Relaxed structures: CoNi2Si6

In CoNi2Si6, every Ni atom was replaced by Pd, Ir or Pt. Each began in the structure of CoNi2Si6, and the atoms and the lattice relaxed within its symmetry.

CoNi2Si6 (P-3m1), relaxed in r2SCAN (our DFT code):
{"group": "P-3m1", "cell": {"a": 3.766, "c": 9.316}, "sites": [["Co", "1b", 0, 0, 0.5], ["Ni", "2d", "1/3", "2/3", 0.8343], ["Si", "2c", 0, 0, 0.2567], ["Si", "2d", "1/3", "2/3", 0.0832], ["Si", "2d", "1/3", "2/3", 0.58]]}

CoNi2Si6 (P-3m1), relaxed in TM (VASP):
{"group": "P-3m1", "cell": {"a": 3.753, "c": 9.299}, "sites": [["Co", "1b", 0, 0, 0.5], ["Ni", "2d", "1/3", "2/3", 0.8341], ["Si", "2c", 0, 0, 0.2566], ["Si", "2d", "1/3", "2/3", 0.083], ["Si", "2d", "1/3", "2/3", 0.5804]]}

CoNi2Si6 (P-3m1), relaxed in SCAN (VASP):
{"group": "P-3m1", "cell": {"a": 3.752, "c": 9.328}, "sites": [["Co", "1b", 0, 0, 0.5], ["Ni", "2d", "1/3", "2/3", 0.8346], ["Si", "2c", 0, 0, 0.2575], ["Si", "2d", "1/3", "2/3", 0.0825], ["Si", "2d", "1/3", "2/3", 0.5807]]}

CoPd2Si6 (P-3m1), relaxed in r2SCAN (our DFT code):
{"group": "P-3m1", "cell": {"a": 3.9, "c": 9.977}, "sites": [["Co", "1b", 0, 0, 0.5], ["Pd", "2d", "1/3", "2/3", 0.8273], ["Si", "2c", 0, 0, 0.2743], ["Si", "2d", "1/3", "2/3", 0.0768], ["Si", "2d", "1/3", "2/3", 0.5712]]}

CoPd2Si6 (P-3m1), relaxed in TM (VASP):
{"group": "P-3m1", "cell": {"a": 3.878, "c": 9.98}, "sites": [["Co", "1b", 0, 0, 0.5], ["Pd", "2d", "1/3", "2/3", 0.8269], ["Si", "2c", 0, 0, 0.2748], ["Si", "2d", "1/3", "2/3", 0.0757], ["Si", "2d", "1/3", "2/3", 0.5715]]}

CoPd2Si6 (P-3m1), relaxed in SCAN (VASP):
{"group": "P-3m1", "cell": {"a": 3.89, "c": 9.907}, "sites": [["Co", "1b", 0, 0, 0.5], ["Pd", "2d", "1/3", "2/3", 0.8279], ["Si", "2c", 0, 0, 0.2728], ["Si", "2d", "1/3", "2/3", 0.0786], ["Si", "2d", "1/3", "2/3", 0.571]]}

CoIr2Si6 (P-3m1), relaxed in r2SCAN (our DFT code):
{"group": "P-3m1", "cell": {"a": 3.917, "c": 9.705}, "sites": [["Co", "1b", 0, 0, 0.5], ["Ir", "2d", "1/3", "2/3", 0.8269], ["Si", "2c", 0, 0, 0.2667], ["Si", "2d", "1/3", "2/3", 0.0805], ["Si", "2d", "1/3", "2/3", 0.5705]]}

CoIr2Si6 (P-3m1), relaxed in TM (VASP):
{"group": "P-3m1", "cell": {"a": 3.903, "c": 9.697}, "sites": [["Co", "1b", 0, 0, 0.5], ["Ir", "2d", "1/3", "2/3", 0.8264], ["Si", "2c", 0, 0, 0.2672], ["Si", "2d", "1/3", "2/3", 0.0798], ["Si", "2d", "1/3", "2/3", 0.5703]]}

CoIr2Si6 (P-3m1), relaxed in SCAN (VASP):
{"group": "P-3m1", "cell": {"a": 3.915, "c": 9.616}, "sites": [["Co", "1b", 0, 0, 0.5], ["Ir", "2d", "1/3", "2/3", 0.8269], ["Si", "2c", 0, 0, 0.265], ["Si", "2d", "1/3", "2/3", 0.0822], ["Si", "2d", "1/3", "2/3", 0.5694]]}

CoPt2Si6 (P-3m1), relaxed in r2SCAN (our DFT code):
{"group": "P-3m1", "cell": {"a": 3.923, "c": 9.934}, "sites": [["Co", "1b", 0, 0, 0.5], ["Pt", "2d", "1/3", "2/3", 0.8286], ["Si", "2c", 0, 0, 0.2734], ["Si", "2d", "1/3", "2/3", 0.0805], ["Si", "2d", "1/3", "2/3", 0.5697]]}

CoPt2Si6 (P-3m1), relaxed in TM (VASP):
{"group": "P-3m1", "cell": {"a": 3.905, "c": 9.92}, "sites": [["Co", "1b", 0, 0, 0.5], ["Pt", "2d", "1/3", "2/3", 0.8283], ["Si", "2c", 0, 0, 0.2735], ["Si", "2d", "1/3", "2/3", 0.0797], ["Si", "2d", "1/3", "2/3", 0.57]]}

CoPt2Si6 (P-3m1), relaxed in SCAN (VASP):
{"group": "P-3m1", "cell": {"a": 3.917, "c": 9.82}, "sites": [["Co", "1b", 0, 0, 0.5], ["Pt", "2d", "1/3", "2/3", 0.8292], ["Si", "2c", 0, 0, 0.2708], ["Si", "2d", "1/3", "2/3", 0.083], ["Si", "2d", "1/3", "2/3", 0.5691]]}

CoPd2Si6 (P-3m1), held on the lattice of CoNi2Si6, relaxed in r2SCAN (our DFT code):
{"group": "P-3m1", "cell": {"a": 3.766, "c": 9.316}, "sites": [["Co", "1b", 0, 0, 0.5], ["Pd", "2d", "1/3", "2/3", 0.8276], ["Si", "2c", 0, 0, 0.2697], ["Si", "2d", "1/3", "2/3", 0.0812], ["Si", "2d", "1/3", "2/3", 0.5688]]}

CoPd2Si6 (P-3m1), held on the lattice of CoNi2Si6, relaxed in PBEsol (our DFT code):
{"group": "P-3m1", "cell": {"a": 3.764, "c": 9.33}, "sites": [["Co", "1b", 0, 0, 0.5], ["Pd", "2d", "1/3", "2/3", 0.8276], ["Si", "2c", 0, 0, 0.2695], ["Si", "2d", "1/3", "2/3", 0.0811], ["Si", "2d", "1/3", "2/3", 0.569]]}

CoPd2Si6 (P-3m1), held on the lattice of CoNi2Si6, relaxed in TM (VASP):
{"group": "P-3m1", "cell": {"a": 3.753, "c": 9.298}, "sites": [["Co", "1b", 0, 0, 0.5], ["Pd", "2d", "1/3", "2/3", 0.8273], ["Si", "2c", 0, 0, 0.2696], ["Si", "2d", "1/3", "2/3", 0.0808], ["Si", "2d", "1/3", "2/3", 0.5687]]}

CoPd2Si6 (P-3m1), held on the lattice of CoNi2Si6, relaxed in SCAN (VASP):
{"group": "P-3m1", "cell": {"a": 3.752, "c": 9.327}, "sites": [["Co", "1b", 0, 0, 0.5], ["Pd", "2d", "1/3", "2/3", 0.8275], ["Si", "2c", 0, 0, 0.2702], ["Si", "2d", "1/3", "2/3", 0.0805], ["Si", "2d", "1/3", "2/3", 0.569]]}
